Relaxed structures: In3Ga2AlN6

In In3Ga2AlN6, one In atom in 9 (site 1 of 3) was replaced by Ge, Cd or Pb. All runs used one cell of 36 atoms, in which the atoms and the lattice relaxed.

Ge substituting for In (site 1 of 3) in In3Ga2AlN6 (Cm), 1 in 9, relaxed in r2SCAN:
36
Lattice="-6.1492 -4.9844 -0.0106 -6.1492 4.9844 -0.0106 2.068 0 -7.6443" pbc="T T T"
Ga -0.818 -1.661 -7.153
Ga -6.98 0.02 -7.18
Ga -0.831 1.641 -7.169
Al -3.589 -3.318 -6.799
Al -3.589 -0.005 -6.799
Al -3.535 3.323 -6.823
N -2.641 -1.661 -6.288
N -8.794 0.001 -6.277
N -2.644 1.661 -6.267
N -5.36 -3.324 -6.07
N -5.36 0.001 -6.07
N -5.309 3.323 -6.103
In -5.569 -1.661 -4.773
In 0.589 -0.02 -4.752
In -5.56 1.681 -4.762
Ga -2.296 -1.661 -4.343
Ga -8.443 -0.033 -4.318
Ga -2.294 1.695 -4.307
N -7.486 -1.661 -3.808
N -1.373 0.012 -3.799
N -7.522 1.649 -3.81
N -3.967 -1.661 -3.382
N -10.128 -0.179 -3.245
N -3.979 1.84 -3.235
In -4.158 -3.337 -2.104
In -4.158 0.014 -2.104
Ge -4.149 3.323 -2.086
In -7.099 -1.661 -1.668
In -0.914 -0.015 -1.661
In -7.063 1.677 -1.672
N -5.756 3.323 -1.109
N -5.965 -3.322 -1
N -5.965 -0.001 -1
N -9.038 -1.661 -0.68
N -2.739 -0.013 -0.534
N -8.888 1.675 -0.545

Ge substituting for In (site 1 of 3) in In3Ga2AlN6 (Cm), 1 in 9, relaxed in PBEsol:
36
Lattice="-6.145 -4.98 -0.0081 -6.145 4.98 -0.0081 2.0697 0 -7.6351" pbc="T T T"
Ga -6.973 0.019 -7.168
Ga -0.828 1.641 -7.16
Ga -0.816 -1.66 -7.144
Al -3.581 -3.315 -6.785
Al -3.581 -0.005 -6.785
Al -3.528 3.32 -6.811
N -2.632 -1.66 -6.278
N -8.781 0.002 -6.265
N -2.636 1.658 -6.257
N -5.355 -3.321 -6.058
N -5.355 0.001 -6.058
N -5.305 3.32 -6.09
In -5.565 -1.66 -4.761
In -5.556 1.679 -4.752
In 0.588 -0.019 -4.744
Ga -2.289 -1.66 -4.334
Ga -8.433 -0.031 -4.308
Ga -2.288 1.691 -4.3
N -7.478 -1.66 -3.796
N -1.366 0.011 -3.791
N -7.511 1.649 -3.799
N -3.962 -1.66 -3.376
N -10.12 -0.173 -3.243
N -3.975 1.833 -3.235
In -4.159 -3.333 -2.101
In -4.159 0.013 -2.101
Ge -4.147 3.32 -2.087
In -7.096 -1.66 -1.662
In -0.915 -0.015 -1.659
In -7.06 1.675 -1.667
N -5.757 3.32 -1.108
N -5.963 -3.319 -1.001
N -5.963 -0.001 -1.001
N -9.031 -1.66 -0.674
N -2.738 -0.013 -0.536
N -8.883 1.673 -0.544

Cd substituting for In (site 1 of 3) in In3Ga2AlN6 (Cm), 1 in 9, spin-polarized, relaxed in r2SCAN:
36
Lattice="-6.1441 -4.9912 0.0192 -6.1441 4.9912 0.0192 2.1036 0 -7.7724" pbc="T T T"
Ga -0.777 -1.664 -7.261
Ga -0.79 1.658 -7.259
Ga -6.934 0.006 -7.24
Al -3.543 -3.324 -6.894
Al -3.543 -0.003 -6.894
Al -3.545 3.327 -6.877
N -2.596 -1.664 -6.357
N -2.595 1.657 -6.365
N -8.739 0.007 -6.345
N -5.31 -3.329 -6.131
N -5.31 0.001 -6.131
N -5.316 3.327 -6.117
In -5.524 -1.664 -4.83
In 0.615 -0.003 -4.841
In -5.529 1.666 -4.822
Ga -2.258 -1.664 -4.392
Ga -8.399 0.01 -4.387
Ga -2.255 1.654 -4.407
N -7.454 -1.664 -3.837
N -1.305 -0.005 -3.836
N -7.449 1.669 -3.816
N -3.917 1.617 -3.463
N -3.933 -1.664 -3.411
N -10.061 0.047 -3.443
In -4.156 -3.342 -2.119
In -4.156 0.014 -2.119
Cd -4.18 3.327 -2.135
In -7.117 -1.664 -1.665
In -0.933 -0.004 -1.66
In -7.077 1.668 -1.641
N -5.952 -3.315 -0.989
N -5.952 -0.012 -0.989
N -5.987 3.327 -0.934
N -2.763 0 -0.519
N -8.907 1.664 -0.5
N -8.88 -1.664 -0.445

Cd substituting for In (site 1 of 3) in In3Ga2AlN6 (Cm), 1 in 9, spin-polarized, relaxed in PBEsol:
36
Lattice="-6.1432 -4.9798 0.0171 -6.1432 4.9798 0.0171 2.1007 0 -7.7573" pbc="T T T"
Ga -0.78 -1.66 -7.249
Ga -6.934 -0.001 -7.232
Ga -0.791 1.661 -7.249
Al -3.541 -3.318 -6.881
Al -3.541 -0.002 -6.881
Al -3.543 3.32 -6.869
N -2.592 1.655 -6.353
N -2.593 -1.66 -6.345
N -8.735 0.005 -6.336
N -5.312 -3.323 -6.119
N -5.312 0.003 -6.119
N -5.32 3.32 -6.107
In -5.525 -1.66 -4.819
In 0.612 -0.003 -4.826
In -5.531 1.663 -4.809
Ga -2.256 -1.66 -4.383
Ga -8.398 0.007 -4.381
Ga -2.254 1.653 -4.398
N -7.45 -1.66 -3.83
N -1.305 -0.004 -3.827
N -7.448 1.664 -3.81
N -3.919 1.621 -3.454
N -3.934 -1.66 -3.405
N -10.062 0.038 -3.437
In -4.159 -3.338 -2.117
In -4.159 0.018 -2.117
Cd -4.182 3.32 -2.127
In -7.121 -1.66 -1.661
In -0.938 -0.005 -1.659
In -7.081 1.665 -1.642
N -5.952 -3.309 -0.994
N -5.952 -0.011 -0.994
N -5.988 3.32 -0.946
N -8.884 -1.66 -0.46
N -2.765 0.001 -0.521
N -8.908 1.659 -0.504

Pb substituting for In (site 1 of 3) in In3Ga2AlN6 (Cm), 1 in 9, relaxed in r2SCAN:
36
Lattice="-6.1836 -5.022 0.0116 -6.1836 5.022 0.0116 2.1075 0 -7.7627" pbc="T T T"
Ga -0.791 -1.674 -7.25
Ga -6.974 0.013 -7.233
Ga -0.791 1.661 -7.245
Al -3.577 -3.348 -6.888
Al -3.577 0 -6.888
Al -3.586 3.348 -6.851
N -2.623 -1.674 -6.36
N -8.803 -0.003 -6.354
N -2.62 1.677 -6.366
N -5.35 -3.347 -6.135
N -5.35 -0.001 -6.135
N -5.356 3.348 -6.115
In -5.566 -1.674 -4.834
In 0.598 0.008 -4.847
In -5.585 1.666 -4.836
Ga -2.284 -1.674 -4.393
Ga -8.44 0.01 -4.399
Ga -2.256 1.664 -4.411
N -7.514 -1.674 -3.836
N -1.327 -0.004 -3.84
N -7.51 1.678 -3.829
N -3.949 1.611 -3.459
N -3.964 -1.674 -3.422
N -10.132 0.063 -3.447
In -4.183 -3.327 -2.118
In -4.183 -0.021 -2.118
Pb -4.199 3.348 -2.136
In -7.107 -1.674 -1.661
In -0.968 0.016 -1.662
In -7.152 1.658 -1.651
N -5.985 -3.353 -0.993
N -5.985 0.005 -0.993
N -6.055 3.348 -0.945
N -8.922 -1.674 -0.483
N -2.786 -0.001 -0.515
N -8.969 1.675 -0.503

Pb substituting for In (site 1 of 3) in In3Ga2AlN6 (Cm), 1 in 9, relaxed in PBEsol:
36
Lattice="-6.18 -5.0168 0.0102 -6.18 5.0168 0.0102 2.1045 0 -7.7463" pbc="T T T"
Ga -0.794 -1.672 -7.237
Ga -6.973 0.015 -7.22
Ga -0.793 1.657 -7.23
Al -3.573 -3.344 -6.872
Al -3.573 -0.001 -6.872
Al -3.58 3.345 -6.838
N -2.616 1.675 -6.353
N -2.62 -1.672 -6.348
N -8.796 -0.002 -6.342
N -5.351 -3.343 -6.121
N -5.351 -0.002 -6.121
N -5.355 3.345 -6.105
In -5.567 -1.672 -4.821
In 0.594 0.007 -4.835
In -5.586 1.665 -4.825
Ga -2.281 -1.672 -4.383
Ga -8.433 0.008 -4.389
Ga -2.253 1.664 -4.399
N -7.509 -1.672 -3.827
N -1.327 -0.004 -3.832
N -7.507 1.676 -3.821
N -3.964 -1.672 -3.417
N -10.131 0.056 -3.439
N -3.951 1.616 -3.449
In -4.184 -3.323 -2.116
In -4.184 -0.021 -2.116
Pb -4.193 3.345 -2.132
In -7.103 -1.672 -1.66
In -0.969 0.016 -1.662
In -7.149 1.657 -1.652
N -5.984 -3.35 -0.996
N -5.984 0.006 -0.996
N -6.045 3.345 -0.956
N -8.918 -1.672 -0.486
N -2.784 -0.001 -0.518
N -8.964 1.674 -0.508
